Computed properties of Ta3NbSi4 (Pmmm)

This crystal was modelled from Ta3NbC4 (Pmmm; itself made from TaC by substitution) by replacing C by Si.

Method
VASP relaxed the cell in PBE, with PBE PAW potentials (Si, Nb_sv, Ta_pv), a 520 eV cutoff, Gaussian smearing of 0.1 eV. A copy was also relaxed with the machine-learned potential PET-OMat-S.

Computing times, on virtual CPUs of a shared server
Method | k-points | One run
PBE (VASP) | 10×7×5 | 3.6 min on 2 CPUs
revTPSS (VASP) | 10×7×5 | 3.6 min on 6 CPUs
PET-OMat-S | n/a | under 1 s on 1 CPU
One run is the wall time to compute the 8-atom cell from scratch, at fixed geometry with those k-points, plus any analysis of its bands, orbitals and charges, which differs between methods.

A machine-learned potential finds that this structure, once disturbed, distorts and gains at least 307 meV per atom. The density of states is a broadened average over interpolated bands, and can be 20% or more from the value at the Fermi level itself.

Structure
Orthorhombic, Pmmm (No. 47), with a = 3.639 Å, b = 5.154 Å, c = 7.277 Å
Si 2r (0, 1/2, 0.250), 1b (1/2, 0, 0), 1d (1/2, 0, 1/2)
Nb 1f (1/2, 1/2, 0)
Ta 2q (0, 0, 0.249), 1h (1/2, 1/2, 1/2)

Properties
Property | Method and value
Formation energy (eV/atom) | PBE gives −0.089, PET-OMat-S gives −0.086
Volume per atom (Å³) | PBE gives 17.06, PET-OMat-S gives 17.16
Density of states at E_F (states/eV per atom) | PBE gives 0.59

It has no band gap in PBE, and the states at the Fermi level are mainly Ta d and Nb d.

Stability
At 0 K, PET-OMat-S finds it unstable, with imaginary vibration at the zone centre (down to 84i cm⁻¹).